Relaxed structures: Y8GeAs3Te4

In Y8GeAs3Te4, one Te atom in 8 (site 1 of 2) was replaced by P, S or Se. All runs used one cell of 32 atoms, in which the atoms and the lattice relaxed.

Y8GeAs3Te4 (R-3m), relaxed in r2SCAN:
{"group": "R-3m", "cell": {"a": 8.425, "c": 21.199}, "sites": [["As", "9e", 0, 0.5, 0], ["Ge", "3a", 0, 0, 0], ["Te", "3b", 0, 0, 0.5], ["Te", "9d", 0, 0.5, 0.5], ["Y", "6c", 0, 0, 0.2606], ["Y", "18h", 0.003, 0.5015, 0.7395]]}

Y8GeAs3Te4 (R-3m), relaxed in PBEsol:
{"group": "R-3m", "cell": {"a": 8.311, "c": 20.909}, "sites": [["As", "9e", 0, 0.5, 0], ["Ge", "3a", 0, 0, 0], ["Te", "3b", 0, 0, 0.5], ["Te", "9d", 0, 0.5, 0.5], ["Y", "6c", 0, 0, 0.2602], ["Y", "18h", 0.0021, 0.5011, 0.7401]]}

P substituting for Te (site 1 of 2) in Y8GeAs3Te4 (R-3m), 1 in 8, relaxed in r2SCAN:
{"group": "R-3m", "cell": {"a": 8.412, "c": 41.837}, "sites": [["As", "18h", 0.0002, 0.5001, 0.7505], ["Ge", "6c", 0, 0, 0.2471], ["P", "3b", 0, 0, 0.5], ["Te", "3a", 0, 0, 0], ["Te", "9d", 0, 0.5, 0.5], ["Te", "9e", 0, 0.5, 0], ["Y", "6c", 0, 0, 0.1204], ["Y", "6c", 0, 0, 0.3806], ["Y", "18h", 0.0084, 0.5042, 0.3814], ["Y", "18h", 0.0177, 0.5089, 0.1234]]}

P substituting for Te (site 1 of 2) in Y8GeAs3Te4 (R-3m), 1 in 8, relaxed in PBEsol:
{"group": "R-3m", "cell": {"a": 8.301, "c": 41.245}, "sites": [["As", "18h", 0.0002, 0.5001, 0.7505], ["Ge", "6c", 0, 0, 0.2469], ["P", "3b", 0, 0, 0.5], ["Te", "3a", 0, 0, 0], ["Te", "9d", 0, 0.5, 0.5], ["Te", "9e", 0, 0.5, 0], ["Y", "6c", 0, 0, 0.1207], ["Y", "6c", 0, 0, 0.3805], ["Y", "18h", 0.0076, 0.5038, 0.3812], ["Y", "18h", 0.0183, 0.5091, 0.1237]]}

S substituting for Te (site 1 of 2) in Y8GeAs3Te4 (R-3m), 1 in 8, relaxed in r2SCAN:
{"group": "R-3m", "cell": {"a": 8.392, "c": 41.971}, "sites": [["As", "18h", 0.0004, 0.5002, 0.2494], ["Ge", "6c", 0, 0, 0.2474], ["S", "3b", 0, 0, 0.5], ["Te", "3a", 0, 0, 0], ["Te", "9d", 0, 0.5, 0.5], ["Te", "9e", 0, 0.5, 0], ["Y", "6c", 0, 0, 0.1201], ["Y", "6c", 0, 0, 0.3806], ["Y", "18h", 0.0069, 0.5034, 0.3811], ["Y", "18h", 0.0113, 0.5056, 0.1221]]}

S substituting for Te (site 1 of 2) in Y8GeAs3Te4 (R-3m), 1 in 8, relaxed in PBEsol:
{"group": "R-3m", "cell": {"a": 8.282, "c": 41.354}, "sites": [["As", "18h", 0.0003, 0.5001, 0.2494], ["Ge", "6c", 0, 0, 0.2471], ["S", "3b", 0, 0, 0.5], ["Te", "3a", 0, 0, 0], ["Te", "9d", 0, 0.5, 0.5], ["Te", "9e", 0, 0.5, 0], ["Y", "6c", 0, 0, 0.1204], ["Y", "6c", 0, 0, 0.3804], ["Y", "18h", 0.0066, 0.5033, 0.3809], ["Y", "18h", 0.0136, 0.5068, 0.1226]]}

Se substituting for Te (site 1 of 2) in Y8GeAs3Te4 (R-3m), 1 in 8, relaxed in r2SCAN:
{"group": "R-3m", "cell": {"a": 8.402, "c": 42.14}, "sites": [["As", "18h", 0.0003, 0.5002, 0.7496], ["Ge", "6c", 0, 0, 0.2516], ["Se", "3a", 0, 0, 0], ["Te", "3b", 0, 0, 0.5], ["Te", "9d", 0, 0.5, 0.5], ["Te", "9e", 0, 0.5, 0], ["Y", "6c", 0, 0, 0.1195], ["Y", "6c", 0, 0, 0.3801], ["Y", "18h", 0.0054, 0.5027, 0.8808], ["Y", "18h", 0.0057, 0.5028, 0.6212]]}

Se substituting for Te (site 1 of 2) in Y8GeAs3Te4 (R-3m), 1 in 8, relaxed in PBEsol:
{"group": "R-3m", "cell": {"a": 8.291, "c": 41.546}, "sites": [["As", "18h", 0.0002, 0.5001, 0.2497], ["Ge", "6c", 0, 0, 0.2482], ["Se", "3b", 0, 0, 0.5], ["Te", "3a", 0, 0, 0], ["Te", "9d", 0, 0.5, 0.5], ["Te", "9e", 0, 0.5, 0], ["Y", "6c", 0, 0, 0.1202], ["Y", "6c", 0, 0, 0.3802], ["Y", "18h", 0.0048, 0.5024, 0.3805], ["Y", "18h", 0.0072, 0.5036, 0.1216]]}
